Relaxed structures from a DFT study of W on Ba's site in BaTiO3 (P4mm)

They can include metastable forms and reference structures, such as a clean host or a free molecule. Learned potentials proposed many of the starting structures, and made any amorphous part.

A periodic cell (Ba11O36Ti12W, charge +4), relaxed in HSE06:
60
Lattice="-3.972 -7.944 -4.1134 3.972 -7.944 4.1134 -7.944 3.972 4.1134" pbc="T T T"
Ti -5.825 -6.093 -2.177
O -8.04 -5.93 -1.98
O -3.998 -5.902 -1.976
O -1.955 -3.907 -1.971
O -6.007 -7.912 -1.896
Ti -1.987 -9.692 -1.805
O -1.942 -7.881 -1.77
O -3.977 -9.933 -1.715
Ba -0.043 -12.016 -0.02
Ba -4.011 -7.877 0.036
Ba -8.024 -4.002 -0.027
Ba -3.954 -4.001 -0.013
O -1.947 -9.916 0.084
O -6 -5.948 0.14
O -1.42 -1.588 0.086
O -2.063 -13.92 0.169
O -6.114 -9.948 0.248
O -1.977 -5.894 0.161
O -10.779 -5.114 0.244
Ti -5.936 -1.998 1.83
Ti -1.969 -6.078 1.936
Ti -5.958 -5.894 1.915
Ti -1.735 -1.925 1.926
Ti -2.022 -10.034 2.024
Ti -5.918 -9.866 2.007
O -8.132 -5.936 1.971
Ti 1.911 -5.89 2.04
O -6.023 -3.971 2.041
O -1.967 -3.768 1.981
Ti -9.878 -1.981 1.956
O -4.096 -1.934 1.96
O -2.005 -11.816 2.094
O -4.033 -9.968 2.073
O 0.008 -9.906 2.128
O -6.101 -8.025 2.133
O -2.017 -7.892 2.063
O -4.058 -5.963 2.09
O 0.042 -6.016 2.087
O 2.029 -4.076 2.114
O -7.949 -1.953 2.148
O -6.026 0.06 2.088
O -7.901 -10.467 2.642
Ba -3.951 -3.914 3.849
Ba -4.002 -7.952 4.048
O -2.054 -9.906 4.125
Ba 0.105 -8.005 4.071
O -1.926 -5.958 4.069
Ba 0.001 -3.979 4.084
Ba -7.883 -3.892 4.098
Ba -7.902 -0.021 4.099
Ba -3.994 -0.009 4.06
O -6.058 -5.97 4.168
O -5.865 -9.924 4.311
O -5.825 -2.055 4.376
Ti -1.838 -6.074 5.831
Ti -6.119 -6.059 5.939
O -3.958 -5.855 6.094
O -2.237 -4.133 6.232
O -5.737 -4.116 6.356
W -3.947 -4.389 7.241

A periodic cell (Ba11O36Ti12W, charge +4), relaxed in DD-RSH-CAM:
60
Lattice="-3.972 -7.944 -4.1134 3.972 -7.944 4.1134 -7.944 3.972 4.1134" pbc="T T T"
Ti -5.814 -6.096 -2.174
O -1.941 -12.039 -1.972
O -4.001 -5.907 -1.978
O -1.962 -3.914 -1.981
O -5.998 -7.919 -1.905
Ti -1.983 -9.671 -1.767
O -1.931 -7.866 -1.75
O -3.951 -9.926 -1.72
Ba -0.042 -12.01 -0.015
Ba -8.032 -4.018 -0.037
Ba -3.947 -4.006 -0.014
O -1.942 -9.906 0.084
Ba -4.01 -7.865 0.052
O -6.009 -5.956 0.144
O -1.423 -1.621 0.076
O -2.051 -13.931 0.175
O -1.97 -5.884 0.178
O -6.106 -9.947 0.275
O -10.808 -5.05 0.254
Ti -5.952 -1.986 1.793
Ti -1.946 -6.089 1.949
Ti -5.956 -5.874 1.916
Ti -1.692 -1.91 1.9
Ti -2.031 -10.04 2.04
Ti -5.921 -9.852 2.023
O -8.146 -5.933 1.974
O -6.031 -3.972 2.026
O -1.961 -3.731 1.982
Ti -9.865 -1.984 1.958
O -4.144 -1.936 1.952
O -2.006 -11.818 2.086
O -4.028 -9.967 2.078
O 0.017 -9.913 2.126
O -6.104 -8.035 2.142
O -2.016 -7.889 2.06
O -4.073 -5.951 2.085
O 0.035 -6.02 2.101
Ti 1.91 -5.893 2.062
O -7.951 -1.952 2.144
O -6.043 0.047 2.05
O -4.087 1.993 2.114
O -7.885 -10.471 2.628
Ba -3.947 -3.89 3.834
Ba -4.021 -7.943 4.034
O -2.06 -9.91 4.092
Ba 0.117 -8.018 4.068
O -1.936 -5.959 4.05
Ba -0.001 -3.972 4.089
Ba -7.87 -3.883 4.108
Ba -7.903 -0.033 4.098
Ba -3.993 -0.027 4.058
O -6.056 -5.964 4.179
O -5.86 -9.927 4.318
O -5.832 -2.06 4.411
Ti -1.85 -6.087 5.805
Ti -6.118 -6.065 5.942
O -3.953 -5.869 6.107
O -2.245 -4.165 6.219
O -5.724 -4.132 6.368
W -3.932 -4.382 7.224

A periodic cell (Ba11O36Ti12W, charge +3, atomic moments summing to 0.9 μB), relaxed in r2SCAN:
60
Lattice="-3.972 -7.944 -4.1134 3.972 -7.944 4.1134 -7.944 3.972 4.1134" pbc="T T T"
O -1.978 -11.977 -1.963
O -3.96 -9.956 -1.987
O -1.953 -7.964 -2.005
Ti -5.774 -5.984 -1.85
O -6.005 -7.974 -1.827
O -3.915 -5.913 -1.817
Ba -0.068 -3.878 -0.067
Ba -0.038 -11.966 -0.029
Ba -3.924 -7.962 0.01
O -5.955 -5.952 0.048
Ba -7.968 -3.977 -0.018
Ba -3.943 -3.916 0.016
O -1.981 -9.938 0.144
O -9.887 -6.023 0.119
O -1.938 -5.96 0.132
O -5.955 -2 0.066
O -1.961 -1.827 0.102
O -1.242 -14.661 0.163
O -5.933 -10.014 0.176
Ti -10.005 -5.882 1.904
Ti -2.039 -5.89 1.935
Ti -9.919 -2.064 1.918
Ti -5.967 -1.968 1.911
Ti -1.915 -1.861 1.926
O -1.959 -12.051 2.004
Ti -5.867 -9.861 1.987
Ti -1.963 -9.877 1.97
Ti -6.021 -5.922 2.034
O -7.979 -1.982 2.047
O -3.995 -10.013 2.134
O 0.027 -9.914 2.09
O -5.976 -7.979 2.091
O -1.987 -7.99 2.125
O -7.905 -5.979 2.1
O -3.967 -5.973 2.07
O -5.977 -3.986 2.069
O -1.975 -3.977 2.056
O -4.028 -1.946 2.071
O -6.053 0.065 2.061
O 0.035 -5.991 2.163
O -6.304 -11.863 2.423
Ba -3.953 -3.935 3.913
Ba -3.957 -7.939 4.073
Ba 0.02 -7.91 4.117
Ba -7.977 -3.97 4.054
Ba 0.003 -3.96 4.092
O -6.039 -1.923 4.097
Ba -3.97 -0.009 4.098
O -6.043 -9.906 4.23
O -5.936 -5.961 4.169
O -2.06 -5.859 4.296
Ti -6.103 -1.863 5.88
Ti -6.038 -6.049 6.031
Ti -1.917 -5.988 6.117
O -5.871 -3.926 6.14
O -5.915 -7.877 6.195
O -0.042 -5.926 6.161
O -4.031 -2.109 6.169
O -4.067 -5.637 6.448
W -4.244 -3.754 7.205
